Relaxed structures: KCl

In KCl, every K atom was replaced by Na, Rb, Ag or Cs. Each began in the structure of KCl, and the atoms and the lattice relaxed within its symmetry.

KCl (Fm-3m), relaxed in WC (Quantum ESPRESSO):
{"group": "Fm-3m", "cell": {"a": 6.265}, "sites": [["Cl", "4b", 0, 0, 0.5], ["K", "4a", 0, 0, 0]]}

KCl (Fm-3m), relaxed in vdW-DF2 (SIESTA):
{"group": "Fm-3m", "cell": {"a": 6.325}, "sites": [["Cl", "4b", 0, 0, 0.5], ["K", "4a", 0, 0, 0]]}

NaCl (Fm-3m), relaxed in vdW-DF2 (SIESTA):
{"group": "Fm-3m", "cell": {"a": 5.698}, "sites": [["Cl", "4b", 0, 0, 0.5], ["Na", "4a", 0, 0, 0]]}

RbCl (Fm-3m), relaxed in vdW-DF2 (SIESTA):
{"group": "Fm-3m", "cell": {"a": 6.617}, "sites": [["Cl", "4b", 0, 0, 0.5], ["Rb", "4a", 0, 0, 0]]}

AgCl (Fm-3m), relaxed in vdW-DF2 (SIESTA):
{"group": "Fm-3m", "cell": {"a": 5.75}, "sites": [["Ag", "4a", 0, 0, 0], ["Cl", "4b", 0, 0, 0.5]]}

CsCl (Fm-3m), relaxed in WC (Quantum ESPRESSO):
{"group": "Fm-3m", "cell": {"a": 6.909}, "sites": [["Cl", "4b", 0, 0, 0.5], ["Cs", "4a", 0, 0, 0]]}

CsCl (Fm-3m), relaxed in vdW-DF2 (SIESTA):
{"group": "Fm-3m", "cell": {"a": 6.938}, "sites": [["Cl", "4b", 0, 0, 0.5], ["Cs", "4a", 0, 0, 0]]}

RbCl (Fm-3m), held on the lattice of KCl, relaxed in vdW-DF2 (SIESTA):
{"group": "Fm-3m", "cell": {"a": 6.324}, "sites": [["Cl", "4b", 0, 0, 0.5], ["Rb", "4a", 0, 0, 0]]}
